Relaxed structures: ScHCl

In ScHCl, one Sc atom in 8 was replaced by Lu, W or Bi. All runs used one cell of 24 atoms, in which the atoms and the lattice relaxed.

ScHCl (R-3m), relaxed in HSE06+D3(BJ):
{"group": "R-3m", "cell": {"a": 3.434, "c": 25.846}, "sites": [["Cl", "6c", 0, 0, 0.3901], ["H", "6c", 0, 0, 0.1957], ["Sc", "6c", 0, 0, 0.1191]]}

Lu substituting for Sc in ScHCl (R-3m), 1 in 8, relaxed in r2SCAN+D3(BJ):
{"group": "R3m", "cell": {"a": 6.974, "c": 26.396}, "sites": [["Cl", "3a", 0, 0, 0.1082], ["Cl", "3a", 0, 0, 0.8912], ["Cl", "9b", 0.1673, 0.3346, 0.2248], ["Cl", "9b", 0.1699, 0.3398, 0.4432], ["H", "3a", 0, 0, 0.3036], ["H", "3a", 0, 0, 0.6953], ["H", "9b", 0.0062, 0.5031, 0.6946], ["H", "9b", 0.167, 0.334, 0.6382], ["Lu", "3a", 0, 0, 0.3818], ["Sc", "3a", 0, 0, 0.6196], ["Sc", "9b", 0.0001, 0.5001, 0.3807], ["Sc", "9b", 0.0014, 0.5007, 0.6186]]}

Lu substituting for Sc in ScHCl (R-3m), 1 in 8, relaxed in rVV10:
{"group": "R3m", "cell": {"a": 7.048, "c": 26.397}, "sites": [["Cl", "3a", 0, 0, 0.1093], ["Cl", "3a", 0, 0, 0.8901], ["Cl", "9b", 0.1673, 0.3346, 0.2237], ["Cl", "9b", 0.1702, 0.3405, 0.4444], ["H", "3a", 0, 0, 0.3033], ["H", "3a", 0, 0, 0.6953], ["H", "9b", 0.007, 0.5035, 0.6947], ["H", "9b", 0.167, 0.334, 0.6381], ["Lu", "3a", 0, 0, 0.3824], ["Sc", "3a", 0, 0, 0.619], ["Sc", "9b", 0.0002, 0.5001, 0.3812], ["Sc", "9b", 0.0014, 0.5007, 0.618]]}

Lu substituting for Sc in ScHCl (R-3m), 1 in 8, relaxed in HSE06+D3(BJ):
{"group": "R3m", "cell": {"a": 6.913, "c": 25.933}, "sites": [["Cl", "3a", 0, 0, 0.1093], ["Cl", "3a", 0, 0, 0.8902], ["Cl", "9b", 0.1675, 0.335, 0.2237], ["Cl", "9b", 0.1708, 0.3415, 0.4445], ["H", "3a", 0, 0, 0.3025], ["H", "3a", 0, 0, 0.6961], ["H", "9b", 0.0081, 0.5041, 0.6952], ["H", "9b", 0.167, 0.3339, 0.6374], ["Lu", "3a", 0, 0, 0.3822], ["Sc", "3a", 0, 0, 0.6196], ["Sc", "9b", 0.0002, 0.5001, 0.3807], ["Sc", "9b", 0.0015, 0.5008, 0.6185]]}

W substituting for Sc in ScHCl (R-3m), 1 in 8, relaxed in r2SCAN+D3(BJ):
{"group": "R3m", "cell": {"a": 6.787, "c": 26.667}, "sites": [["Cl", "3a", 0, 0, 0.1088], ["Cl", "3a", 0, 0, 0.8909], ["Cl", "9b", 0.0015, 0.5008, 0.8897], ["Cl", "9b", 0.0052, 0.5026, 0.1091], ["H", "3a", 0, 0, 0.3087], ["H", "3a", 0, 0, 0.6924], ["H", "9b", 0.0016, 0.5008, 0.3063], ["H", "9b", 0.1809, 0.3618, 0.0283], ["Sc", "3a", 0, 0, 0.6168], ["Sc", "9b", 0.0036, 0.5018, 0.3815], ["Sc", "9b", 0.1701, 0.3402, 0.9513], ["W", "3a", 0, 0, 0.3841]]}

W substituting for Sc in ScHCl (R-3m), 1 in 8, relaxed in rVV10:
{"group": "R3m", "cell": {"a": 6.864, "c": 26.713}, "sites": [["Cl", "3a", 0, 0, 0.1098], ["Cl", "3a", 0, 0, 0.8896], ["Cl", "9b", 0.0013, 0.5007, 0.8887], ["Cl", "9b", 0.0043, 0.5022, 0.1103], ["H", "3a", 0, 0, 0.3087], ["H", "3a", 0, 0, 0.6927], ["H", "9b", 0.0013, 0.5007, 0.3062], ["H", "9b", 0.1806, 0.3612, 0.0283], ["Sc", "3a", 0, 0, 0.6164], ["Sc", "9b", 0.0035, 0.5018, 0.382], ["Sc", "9b", 0.1694, 0.3389, 0.9506], ["W", "3a", 0, 0, 0.3844]]}

W substituting for Sc in ScHCl (R-3m), 1 in 8, relaxed in HSE06+D3(BJ):
{"group": "R3m", "cell": {"a": 6.699, "c": 26.317}, "sites": [["Cl", "3a", 0, 0, 0.1092], ["Cl", "3a", 0, 0, 0.89], ["Cl", "9b", 0.1673, 0.3346, 0.4449], ["Cl", "9b", 0.168, 0.336, 0.2227], ["H", "3a", 0, 0, 0.3075], ["H", "3a", 0, 0, 0.6966], ["H", "9b", 0.0267, 0.5133, 0.305], ["H", "9b", 0.1675, 0.3351, 0.0272], ["Sc", "3a", 0, 0, 0.3835], ["Sc", "9b", 0.0089, 0.5045, 0.3819], ["Sc", "9b", 0.1683, 0.3365, 0.9514], ["W", "3a", 0, 0, 0.6142]]}

Bi substituting for Sc in ScHCl (R-3m), 1 in 8, relaxed in r2SCAN+D3(BJ):
24
Lattice="-3.6055 -6.1628 -0.0084 -3.5344 6.1217 0 -0.0343 -4.1009 -8.8007" pbc="T T T"
Cl -1.929 -4.953 -7.487
Cl -3.491 -2.247 -7.487
Cl -3.82 -8.322 -7.273
Cl -5.493 -5.207 -7.33
Sc -3.653 -4.145 -5.808
Sc -1.925 -1.068 -5.721
Sc -3.659 1.935 -5.721
Bi -5.044 -0.867 -5.468
H -1.908 -3.137 -5.175
H -4.031 -6.029 -5.101
H -5.474 -3.53 -5.101
H -2.599 0.545 -4.654
H -3.622 -4.127 -3.774
H -1.818 -1.12 -3.679
H -3.651 2.055 -3.679
H -5.362 -1.05 -3.276
Sc -3.591 -6.244 -3.2
Sc -1.839 -3.097 -3.194
Sc -5.441 -3.041 -3.2
Sc -3.577 -0.019 -3.044
Cl -1.745 1.038 -1.666
Cl -3.595 -2.121 -1.575
Cl -5.405 1.016 -1.575
Cl -3.632 4.03 -1.573

Bi substituting for Sc in ScHCl (R-3m), 1 in 8, relaxed in rVV10:
24
Lattice="-3.6431 -6.2344 -0.0122 -3.5776 6.1966 0 -0.0372 -4.1525 -8.7911" pbc="T T T"
Cl -1.944 -5.001 -7.51
Cl -3.518 -2.274 -7.51
Cl -5.544 -5.261 -7.356
Cl -3.86 -8.42 -7.308
Sc -3.69 -4.191 -5.805
Sc -1.936 -1.076 -5.727
Sc -3.693 1.968 -5.727
Bi -5.12 -0.885 -5.511
H -1.923 -3.171 -5.173
H -4.074 -6.09 -5.092
H -5.527 -3.573 -5.092
H -2.665 0.532 -4.679
H -3.654 -4.17 -3.758
H -1.834 -1.141 -3.671
H -3.698 2.088 -3.671
H -5.433 -1.066 -3.268
Sc -3.635 -6.314 -3.173
Sc -5.501 -3.081 -3.173
Sc -1.863 -3.136 -3.177
Sc -3.631 -0.026 -3.044
Cl -1.778 1.044 -1.642
Cl -3.637 -2.145 -1.545
Cl -5.469 1.029 -1.545
Cl -3.681 4.076 -1.536

Bi substituting for Sc in ScHCl (R-3m), 1 in 8, relaxed in HSE06+D3(BJ):
24
Lattice="-3.5724 -6.0959 -0.0091 -3.493 6.0501 0 -0.0378 -4.0553 -8.6597" pbc="T T T"
Cl -1.919 -4.898 -7.404
Cl -3.459 -2.231 -7.404
Cl -3.783 -8.229 -7.181
Cl -5.445 -5.155 -7.245
Sc -3.621 -4.102 -5.731
Sc -1.912 -1.059 -5.637
Sc -3.623 1.906 -5.637
Bi -4.978 -0.852 -5.396
H -1.897 -3.107 -5.107
H -3.993 -5.972 -5.043
H -5.426 -3.49 -5.043
H -2.526 0.563 -4.558
H -3.595 -4.087 -3.712
H -1.809 -1.101 -3.602
H -3.609 2.016 -3.602
Sc -3.558 -6.188 -3.155
Sc -5.396 -3.005 -3.155
H -5.306 -1.042 -3.174
Sc -1.819 -3.062 -3.138
Sc -3.539 -0.022 -2.977
Cl -1.719 1.029 -1.618
Cl -3.562 -2.107 -1.521
Cl -5.356 1.002 -1.521
Cl -3.597 3.978 -1.518
